Computed properties of Ca2RhGaN (P4/mmm)

Ca2RhGaN was modelled from Ca2IrInN (P4/mmm) by replacing In by Ga, then replacing Ir by Rh.

Our DFT code relaxed the cell in r2SCAN, with our DFT code's soft PAW datasets, plane waves to 500 eV, Gaussian smearing of 0.1 eV. That geometry also served for RPA@r2SCAN (VASP). A copy was also relaxed with the hybrid HSE06 (our DFT code) and PBEsol (our DFT code).

Computing times, on virtual CPUs of a shared AMD EPYC server
Method | k-points | One run
r2SCAN (our DFT code) | 8×8×10 | 40 s on 1 CPU
r2SCAN (VASP) | 8×8×10 | not given
PBEsol (our DFT code) | 8×8×10 | 22 s on 1 CPU
r2SCAN+SOC (our DFT code) | 8×8×10 | 88 s on 1 CPU
HSE06 (our DFT code) | 7×7×8 | 46 s on 4 CPUs
RPA@r2SCAN (VASP) | n/a | not given
PBEsol+DMFT (w2dynamics) | 12×10×10 | not given
One run is the wall time to compute the 5-atom cell from scratch, at fixed geometry with those k-points, plus any analysis of its bands, orbitals and charges, which differs between methods. The RPA's time for a cell covers about twenty starts of its program, on the primitive cell and several k-meshes, which count as one run. DMFT's k-points and times are for primitive cells, which can have fewer atoms, and one run covers its bands and all the iterations of its loop.

A machine-learned potential finds that this structure, once disturbed, distorts and gains at least 7 meV per atom. The RPA's numerical error is about 5 meV per atom in a crystal with a clear gap and 15 in one without, or at times three times that, so it doesn't resolve smaller differences. HSE06 tends to make a metal's bands too wide and its moments too large, so a GGA is often nearer to measurement. The density of states is a broadened average over interpolated bands, and can be 20% or more from the value at the Fermi level itself.

Tetragonal, P4/mmm (No. 123), with a = 4.972 Å, c = 3.815 Å
N 1b (0, 0, 1/2)
Ca 2e (0, 1/2, 1/2)
Ga 1c (1/2, 1/2, 0)
Rh 1a (0, 0, 0)

Formation energy (eV/atom): r2SCAN gives −0.618, HSE06 gives −0.514, PBEsol gives −0.597, RPA@r2SCAN gives −0.471
Volume per atom (Å³): r2SCAN gives 18.87, HSE06 gives 18.92, PBEsol gives 18.36
Bulk modulus (GPa): HSE06 gives 79, PBEsol gives 82
Density of states at E_F (states/eV per atom): r2SCAN gives 0.51, HSE06 gives 0.45, PBEsol gives 0.51
Shear modulus (GPa): HSE06 gives 37, PBEsol gives 44
Debye temperature from elasticity (K): HSE06 gives 350, PBEsol gives 379

It has no band gap in r2SCAN, and the states at the Fermi level are mainly Ga p and Rh d. It has none in HSE06 either. Dynamical mean-field theory (PBEsol+DMFT in w2dynamics; U = 4.5 eV and J = 0.67 eV on Rh d; a static U of 6 eV on N p) describes the paramagnet at 600 K. Such results depend on U and J, and some true Mott insulators stay metals. The paramagnet is a Fermi liquid. It has a mass enhancement of 1.0 and no large unscreened d moment.

At 0 K, r2SCAN finds no imaginary vibration at the zone centre, though the machine-learned potential PET-OMat-S finds it unstable, with imaginary vibration in a supercell of 80 atoms (down to 38i cm⁻¹).